Relaxed structures: SnZnTe2

In SnZnTe2, one Zn atom in 7 was replaced by Cu, In or Hg. All runs used one cell of 28 atoms, in which the atoms and the lattice relaxed.

SnZnTe2 (R3m), relaxed in r2SCAN+D3(BJ) (VASP):
{"group": "R3m", "cell": {"a": 4.261, "c": 25.128}, "sites": [["Sn", "3a", 0, 0, 0.8976], ["Te", "3a", 0, 0, 0.1685], ["Te", "3a", 0, 0, 0.3702], ["Zn", "3a", 0, 0, 0.006]]}

SnZnTe2 (R3m), relaxed in PBE+D3(BJ) (VASP):
{"group": "R3m", "cell": {"a": 4.271, "c": 24.451}, "sites": [["Sn", "3a", 0, 0, 0.8963], ["Te", "3a", 0, 0, 0.1651], ["Te", "3a", 0, 0, 0.3737], ["Zn", "3a", 0, 0, 0.0072]]}

SnZnTe2 (R3m), relaxed in PBE+D3 (CP2K):
{"group": "R3m", "cell": {"a": 4.324, "c": 25.113}, "sites": [["Sn", "3a", 0, 0, 0.8969], ["Te", "3a", 0, 0, 0.1674], ["Te", "3a", 0, 0, 0.3713], ["Zn", "3a", 0, 0, 0.0067]]}

Cu substituting for Zn in SnZnTe2 (R3m), 1 in 7, relaxed in r2SCAN+D3(BJ) (VASP):
{"group": "R3", "cell": {"a": 11.265, "c": 24.641}, "sites": [["Cu", "3a", 0, 0, 0.5684], ["Sn", "3a", 0, 0, 0.6699], ["Sn", "9b", 0.0479, 0.2373, 0.3402], ["Sn", "9b", 0.1429, 0.7153, 0.6744], ["Te", "3a", 0, 0, 0.1988], ["Te", "3a", 0, 0, 0.405], ["Te", "9b", 0.0466, 0.2375, 0.8668], ["Te", "9b", 0.0491, 0.2398, 0.0711], ["Te", "9b", 0.1439, 0.7151, 0.4037], ["Te", "9b", 0.1473, 0.7119, 0.2041], ["Zn", "9b", 0.0498, 0.239, 0.2294], ["Zn", "9b", 0.141, 0.7131, 0.5642]]}

Cu substituting for Zn in SnZnTe2 (R3m), 1 in 7, relaxed in PBE+D3(BJ) (VASP):
{"group": "R3", "cell": {"a": 11.267, "c": 24.155}, "sites": [["Cu", "3a", 0, 0, 0.8614], ["Sn", "3a", 0, 0, 0.7572], ["Sn", "9b", 0.0491, 0.8095, 0.42], ["Sn", "9b", 0.1443, 0.4295, 0.7537], ["Te", "3a", 0, 0, 0.0203], ["Te", "3a", 0, 0, 0.2332], ["Te", "9b", 0.0453, 0.8144, 0.8946], ["Te", "9b", 0.0483, 0.8105, 0.6883], ["Te", "9b", 0.142, 0.4285, 0.2315], ["Te", "9b", 0.1429, 0.4268, 0.0214], ["Zn", "9b", 0.0465, 0.8076, 0.5322], ["Zn", "9b", 0.1449, 0.428, 0.8662]]}

Cu substituting for Zn in SnZnTe2 (R3m), 1 in 7, relaxed in PBE+D3 (CP2K):
{"group": "R3", "cell": {"a": 11.421, "c": 24.776}, "sites": [["Cu", "3a", 0, 0, 0.4318], ["Sn", "3a", 0, 0, 0.3289], ["Sn", "9b", 0.0488, 0.8095, 0.9922], ["Sn", "9b", 0.144, 0.4294, 0.3255], ["Te", "3a", 0, 0, 0.5939], ["Te", "3a", 0, 0, 0.802], ["Te", "9b", 0.0457, 0.8138, 0.4635], ["Te", "9b", 0.0481, 0.8101, 0.2619], ["Te", "9b", 0.1413, 0.4286, 0.8007], ["Te", "9b", 0.1431, 0.4274, 0.595], ["Zn", "9b", 0.0453, 0.807, 0.1037], ["Zn", "9b", 0.1448, 0.4281, 0.4372]]}

In substituting for Zn in SnZnTe2 (R3m), 1 in 7, relaxed in r2SCAN+D3(BJ) (VASP):
{"group": "R3", "cell": {"a": 11.314, "c": 25.302}, "sites": [["In", "3a", 0, 0, 0.428], ["Sn", "3a", 0, 0, 0.3146], ["Sn", "9b", 0.0464, 0.8078, 0.9936], ["Sn", "9b", 0.1416, 0.4281, 0.3266], ["Te", "3a", 0, 0, 0.5995], ["Te", "3a", 0, 0, 0.7986], ["Te", "9b", 0.0503, 0.8024, 0.2623], ["Te", "9b", 0.0505, 0.8024, 0.4696], ["Te", "9b", 0.1418, 0.4296, 0.7995], ["Te", "9b", 0.1434, 0.4309, 0.5991], ["Zn", "9b", 0.0452, 0.8101, 0.1007], ["Zn", "9b", 0.1415, 0.4307, 0.4337]]}

In substituting for Zn in SnZnTe2 (R3m), 1 in 7, relaxed in PBE+D3(BJ) (VASP):
{"group": "R3", "cell": {"a": 11.328, "c": 24.659}, "sites": [["In", "3a", 0, 0, 0.5732], ["Sn", "3a", 0, 0, 0.6891], ["Sn", "9b", 0.0462, 0.2382, 0.341], ["Sn", "9b", 0.1411, 0.7135, 0.674], ["Te", "3a", 0, 0, 0.1976], ["Te", "3a", 0, 0, 0.4036], ["Te", "9b", 0.0455, 0.237, 0.8634], ["Te", "9b", 0.0463, 0.2355, 0.0707], ["Te", "9b", 0.1336, 0.7178, 0.4083], ["Te", "9b", 0.1373, 0.7176, 0.1938], ["Zn", "9b", 0.0443, 0.2359, 0.2314], ["Zn", "9b", 0.1426, 0.7118, 0.5642]]}

In substituting for Zn in SnZnTe2 (R3m), 1 in 7, relaxed in PBE+D3 (CP2K):
{"group": "R3", "cell": {"a": 11.46, "c": 25.336}, "sites": [["In", "3a", 0, 0, 0.8531], ["Sn", "3a", 0, 0, 0.7389], ["Sn", "9b", 0.0462, 0.8066, 0.4219], ["Sn", "9b", 0.1418, 0.427, 0.7554], ["Te", "3a", 0, 0, 0.0284], ["Te", "3a", 0, 0, 0.2278], ["Te", "9b", 0.0495, 0.8049, 0.9001], ["Te", "9b", 0.0513, 0.7983, 0.6883], ["Te", "9b", 0.1413, 0.43, 0.2288], ["Te", "9b", 0.1435, 0.4309, 0.0273], ["Zn", "9b", 0.0442, 0.8071, 0.5303], ["Zn", "9b", 0.1419, 0.4282, 0.8639]]}

Hg substituting for Zn in SnZnTe2 (R3m), 1 in 7, relaxed in r2SCAN+D3(BJ) (VASP):
{"group": "R3", "cell": {"a": 11.344, "c": 25.159}, "sites": [["Hg", "3a", 0, 0, 0.5631], ["Sn", "3a", 0, 0, 0.6765], ["Sn", "9b", 0.0486, 0.2397, 0.3411], ["Sn", "9b", 0.1409, 0.7131, 0.674], ["Te", "3a", 0, 0, 0.2034], ["Te", "3a", 0, 0, 0.4022], ["Te", "9b", 0.0419, 0.2356, 0.8693], ["Te", "9b", 0.0456, 0.2364, 0.069], ["Te", "9b", 0.1314, 0.7187, 0.197], ["Te", "9b", 0.1415, 0.7143, 0.4041], ["Zn", "9b", 0.0449, 0.2366, 0.2328], ["Zn", "9b", 0.1396, 0.7082, 0.5657]]}

Hg substituting for Zn in SnZnTe2 (R3m), 1 in 7, relaxed in PBE+D3(BJ) (VASP):
{"group": "R3", "cell": {"a": 11.368, "c": 24.523}, "sites": [["Hg", "3a", 0, 0, 0.5643], ["Sn", "3a", 0, 0, 0.6794], ["Sn", "9b", 0.0489, 0.2401, 0.342], ["Sn", "9b", 0.1408, 0.7131, 0.6752], ["Te", "3a", 0, 0, 0.2], ["Te", "3a", 0, 0, 0.4048], ["Te", "9b", 0.0421, 0.2355, 0.8658], ["Te", "9b", 0.0456, 0.2365, 0.0721], ["Te", "9b", 0.1324, 0.7182, 0.1932], ["Te", "9b", 0.1408, 0.7144, 0.4077], ["Zn", "9b", 0.0456, 0.2372, 0.2312], ["Zn", "9b", 0.1392, 0.7086, 0.5646]]}

Hg substituting for Zn in SnZnTe2 (R3m), 1 in 7, relaxed in PBE+D3 (CP2K):
{"group": "R3", "cell": {"a": 11.503, "c": 25.158}, "sites": [["Hg", "3a", 0, 0, 0.2786], ["Sn", "3a", 0, 0, 0.3925], ["Sn", "9b", 0.0489, 0.2399, 0.0558], ["Sn", "9b", 0.1409, 0.7135, 0.3889], ["Te", "3a", 0, 0, 0.1173], ["Te", "3a", 0, 0, 0.9166], ["Te", "9b", 0.0433, 0.2364, 0.5827], ["Te", "9b", 0.0461, 0.2368, 0.7842], ["Te", "9b", 0.1325, 0.7176, 0.9097], ["Te", "9b", 0.1415, 0.7144, 0.1197], ["Zn", "9b", 0.047, 0.2378, 0.9461], ["Zn", "9b", 0.14, 0.7101, 0.2792]]}
